Relaxed structures: La6In2N

The outermost plane of In on both faces of a (111) film of La6In2N was replaced by Fe, Ga or Tl. The film has 18 atoms in its cell. They relaxed, at the in-plane lattice that an earlier step gave it.

A (111) film of La6In2N, about 12 Å thick (on the ordered crystal's own axes), relaxed in PBEsol:
18
Lattice="7.1369 0 0 -3.5684 6.1807 0 0 0 21.7341" pbc="T T F"
La 3.568 0.069 6.503
La 1.844 3.056 6.503
La 5.293 3.056 6.503
In 0 0 6.639
N 3.568 2.06 7.92
In 0 4.12 9.31
La 1.828 1.056 9.395
La 5.308 1.056 9.395
La 3.568 4.069 9.395
La 0 2.111 12.339
La -1.74 5.125 12.339
La 1.74 5.125 12.339
In 3.568 2.06 12.424
N 0 4.12 13.814
In 0 0 15.095
La -1.724 3.125 15.231
La 1.724 3.125 15.231
La 0 6.111 15.231

A (111) film of La6In2N, about 12 Å thick (on the ordered crystal's own axes), relaxed in r2SCAN:
18
Lattice="7.1369 0 0 -3.5684 6.1807 0 0 0 21.7341" pbc="T T F"
La 3.568 0.075 6.336
La 1.849 3.053 6.336
La 5.288 3.053 6.336
In 0 0 6.496
N 3.568 2.06 7.829
La 1.815 1.048 9.325
La 5.322 1.048 9.325
In 0 4.12 9.265
La 3.568 4.085 9.325
La 0 2.096 12.409
La -1.753 5.133 12.409
La 1.753 5.133 12.409
In 3.568 2.06 12.469
N 0 4.12 13.905
In 0 0 15.238
La -1.719 3.128 15.398
La 1.719 3.128 15.398
La 0 6.106 15.398

A (111) film of La6In2N, about 12 Å thick (on the ordered crystal's own axes), with Fe for the outermost In, spin-polarized, relaxed in PBEsol:
18
Lattice="7.1369 0 0 -3.5684 6.1807 0 0 0 21.728" pbc="T T F"
La 3.568 0.057 6.57
La 1.834 3.062 6.57
La 5.303 3.062 6.57
Fe 0 0 7.158
N 3.568 2.06 7.947
In 0 4.12 9.314
La 1.791 1.034 9.353
La 5.346 1.034 9.353
La 3.568 4.112 9.353
La 0 2.068 12.375
In 3.568 2.06 12.414
La -1.777 5.147 12.375
La 1.777 5.147 12.375
N 0 4.12 13.781
Fe 0 0 14.57
La -1.735 3.119 15.158
La 1.735 3.119 15.158
La 0 6.123 15.158

A (111) film of La6In2N, about 12 Å thick (on the ordered crystal's own axes), with Fe for the outermost In, spin-polarized, relaxed in r2SCAN:
18
Lattice="7.1369 0 0 -3.5684 6.1807 0 0 0 21.728" pbc="T T F"
La 3.568 0.047 6.397
La 1.825 3.067 6.397
La 5.312 3.067 6.397
Fe 0 0 6.972
N 3.568 2.06 7.875
La 1.794 1.035 9.281
La 5.343 1.035 9.281
In 0 4.12 9.283
La 3.568 4.11 9.281
La 0 2.071 12.447
In 3.568 2.06 12.445
La -1.775 5.145 12.447
La 1.775 5.145 12.447
N 0 4.12 13.853
Fe 0 0 14.756
La -1.743 3.114 15.331
La 1.743 3.114 15.331
La 0 6.134 15.331

A (111) film of La6In2N, about 12 Å thick (on the ordered crystal's own axes), with Ga for the outermost In, relaxed in PBEsol:
18
Lattice="7.1369 0 0 -3.5684 6.1807 0 0 0 21.728" pbc="T T F"
La 3.568 0.06 6.538
La 1.836 3.06 6.538
La 5.301 3.06 6.538
Ga 0 0 6.841
N 3.568 2.06 7.935
In 0 4.12 9.325
La 1.798 1.038 9.359
La 5.339 1.038 9.359
La 3.568 4.105 9.359
La 0 2.076 12.369
In 3.568 2.06 12.403
La -1.77 5.143 12.369
La 1.77 5.143 12.369
N 0 4.12 13.793
Ga 0 0 14.887
La -1.732 3.12 15.19
La 1.732 3.12 15.19
La 0 6.121 15.19

A (111) film of La6In2N, about 12 Å thick (on the ordered crystal's own axes), with Ga for the outermost In, relaxed in r2SCAN:
18
Lattice="7.1369 0 0 -3.5684 6.1807 0 0 0 21.728" pbc="T T F"
La 3.568 0.068 6.363
La 1.843 3.056 6.363
La 5.294 3.056 6.363
Ga 0 0 6.703
N 3.568 2.06 7.852
La 1.791 1.034 9.291
La 5.346 1.034 9.291
In 0 4.12 9.275
La 3.568 4.112 9.291
La 0 2.068 12.437
La -1.777 5.146 12.437
La 1.777 5.146 12.437
In 3.568 2.06 12.453
N 0 4.12 13.876
Ga 0 0 15.025
La -1.725 3.124 15.365
La 1.725 3.124 15.365
La 0 6.113 15.365

A (111) film of La6In2N, about 12 Å thick (on the ordered crystal's own axes), with Tl for the outermost In, relaxed in PBEsol:
18
Lattice="7.1369 0 0 -3.5684 6.1807 0 0 0 21.728" pbc="T T F"
La 3.568 0.074 6.494
La 1.848 3.053 6.494
La 5.289 3.053 6.494
Tl 0 0 6.629
N 3.568 2.06 7.911
In 0 4.12 9.299
La 1.843 1.064 9.411
La 5.294 1.064 9.411
La 3.568 4.052 9.411
La 0 2.129 12.317
La -1.725 5.116 12.317
La 1.725 5.116 12.317
In 3.568 2.06 12.429
N 0 4.12 13.817
Tl 0 0 15.099
La -1.72 3.127 15.234
La 1.72 3.127 15.234
La 0 6.107 15.234

A (111) film of La6In2N, about 12 Å thick (on the ordered crystal's own axes), with Tl for the outermost In, relaxed in r2SCAN:
18
Lattice="7.1369 0 0 -3.5684 6.1807 0 0 0 21.728" pbc="T T F"
La 3.568 0.078 6.331
La 1.852 3.051 6.331
La 5.285 3.051 6.331
Tl 0 0 6.494
N 3.568 2.06 7.817
La 1.826 1.054 9.336
La 5.311 1.054 9.336
In 0 4.12 9.26
La 3.568 4.072 9.336
La 0 2.109 12.392
La -1.742 5.126 12.392
La 1.742 5.126 12.392
In 3.568 2.06 12.468
N 0 4.12 13.911
Tl 0 0 15.234
La -1.716 3.13 15.397
La 1.716 3.13 15.397
La 0 6.102 15.397
